Computed properties of WMo3P6As2 (Cm)

The starting structure is that of Mo2P3As (Cm), with 1/4 of the Mo replaced by W in one ordered arrangement.

How was it computed?
Our DFT code relaxed the cell in r2SCAN, with our DFT code's soft PAW datasets, plane waves to 500 eV, Gaussian smearing of 0.1 eV. A copy was also relaxed with the hybrid HSE06 (our DFT code) and PBEsol (our DFT code).

Computing times, on virtual CPUs of a shared AMD EPYC server
Method | k-points | One run
r2SCAN (our DFT code) | 10×10×3 | 3.2 min on 1 CPU
PBEsol (our DFT code) | 10×10×3 | 2 min on 1 CPU
r2SCAN+rVV10 (VASP) | 10×10×3 | not given
HSE06 (our DFT code) | 10×10×3 | 1.8 min on 8 CPUs
HSE12s (our DFT code) | 10×10×3 | 2.1 min on 8 CPUs
PBEsol+DMFT (w2dynamics) | 12×12×4 | not given
One run is the wall time to compute the 12-atom cell from scratch, at fixed geometry with those k-points, plus any analysis of its bands, orbitals and charges, which differs between methods. DMFT's k-points and times are for primitive cells, which can have fewer atoms, and one run covers its bands and all the iterations of its loop.

The formation energy's elemental references include orthorhombic P. HSE06 tends to make a metal's bands too wide and its moments too large, so a GGA is often nearer to measurement. The density of states is a broadened average over interpolated bands, and can be 20% or more from the value at the Fermi level itself.

What does the calculation predict?
Formation energy (eV/atom): r2SCAN gives −0.447, HSE06 gives −0.502, PBEsol gives −0.512
Volume per atom (Å³): r2SCAN gives 15.31, HSE06 gives 14.96, PBEsol gives 14.93
Bulk modulus (GPa): r2SCAN gives 177, PBEsol gives 186
Density of states within 0.4 eV of E_F (states/eV per atom): r2SCAN gives 0.18, HSE06 gives 0.13, PBEsol gives 0.19
Shear modulus (GPa): r2SCAN gives 130, PBEsol gives 130
Debye temperature from elasticity (K): r2SCAN gives 559, PBEsol gives 557

It has no band gap in r2SCAN. It has none in HSE06 or HSE12s either. GAM in the program VASP disagrees on the formation energy, giving −0.125 eV/atom. Dynamical mean-field theory (PBEsol+DMFT in w2dynamics; U = 3.2 eV and J = 0.53 eV on Mo d; a static U of 2 eV on As p and 2 eV on P p) describes the paramagnet at 600 K. Such results depend on U and J, and some true Mott insulators stay metals. The paramagnet is a Fermi liquid. It has a mass enhancement of 1.1 and no large unscreened d moment.

What is known of its stability?
At 0 K, PBEsol finds no imaginary vibration at the zone centre.

Where are the atoms?
The crystal is monoclinic (Cm). Its primitive cell in extended XYZ format, in Å:
12
Lattice="5.68 -1.5941 0.0016 5.68 1.5941 0.0016 -0.1438 0 10.1432" pbc="T T T"
P 3.336 0 6.068
P 6.32 0 6.967
P 4.773 0 9.541
P 3.416 0 0.999
P 6.394 0 1.904
P 4.832 0 4.469
As 7.856 0 8.624
As 7.934 0 3.553
Mo 10.213 0 7.602
Mo 0.957 0 5.107
Mo 1.027 0 0.041
W 10.289 0 2.535